Hf3Ti3CN2 (P31m)

This crystal was built from Zr6CN2 (P-31m) by making a 1 + 1 superlattice of Zr and Ti (0001) planes, then replacing Zr by Hf.

We optimised the atoms and lattice with plane-wave r2SCAN in our DFT code, keeping the symmetry. We then ran the hybrid HSE06 (our DFT code) on the result. For comparison we relaxed it with PBEsol (our DFT code) and the machine-learned potential PET-OMat-S.

Computing times, on virtual CPUs of a shared AMD EPYC server
Method | k-points | One run
r2SCAN (our DFT code) | 7×7×7 | 81 s on 1 CPU
r2SCAN (GPAW) | 7×7×7 | not given
PBEsol (our DFT code) | 7×7×7 | 51 s on 1 CPU
r2SCAN+D3(BJ)-ATM (our DFT code) | 7×7×7 | 56 s on 1 CPU
HSE06 (our DFT code) | 7×7×7 | 2 min on 8 CPUs
PET-OMat-S | n/a | under 1 s on 1 CPU
PBEsol+DMFT (w2dynamics) | 8×8×8 | not given
One run is the wall time to compute the 9-atom cell from scratch, at fixed geometry with those k-points, plus any analysis of its bands, orbitals and charges, which differs between methods. DMFT's k-points and times are for primitive cells, which can have fewer atoms, and one run covers its bands and all the iterations of its loop.

The formation energy's elemental references include diamond-cubic C. HSE06 tends to make a metal's bands too wide and its moments too large, so a GGA is often nearer to measurement. The density of states is a broadened average over interpolated bands, and can be 20% or more from the value at the Fermi level itself.

The crystal is trigonal (P31m). Its primitive cell in extended XYZ format, in Å:
9
Lattice="0 0 5.0097 5.4397 0 0 -2.7199 4.711 0" pbc="T T T"
C 0 0 0.088
N 0 3.141 0.056
N 2.72 1.57 0.056
Ti 1.804 3.125 1.181
Ti 1.832 0 1.181
Ti -0.916 1.586 1.181
Hf 0.909 1.574 3.761
Hf 3.622 0 3.761
Hf -1.811 3.137 3.761

Formation energy (eV/atom): r2SCAN gives −1.149, PBEsol gives −1.106, PET-OMat-S gives −1.073
Volume per atom (Å³): r2SCAN gives 14.26, PBEsol gives 13.95, PET-OMat-S gives 14.35
Density of states at E_F (states/eV per atom): r2SCAN gives 0.91, HSE06 gives 0.68, PBEsol gives 1.02
Highest phonon at Γ (cm⁻¹): PBEsol gives 624, PET-OMat-S gives 602

It has no band gap in r2SCAN, and the states at the Fermi level are mainly Ti d and Hf d. It has none in HSE06 either. Dynamical mean-field theory (PBEsol+DMFT in w2dynamics; U = 4.6 eV and J = 0.57 eV on Ti d; a static U of 6 eV on N p) describes the paramagnet at 600 K. Such results depend on U and J, and some true Mott insulators stay metals. The paramagnet is a Fermi liquid. It has a mass enhancement of 1.1 and no large unscreened d moment.

At 0 K, PBEsol finds it unstable against strain.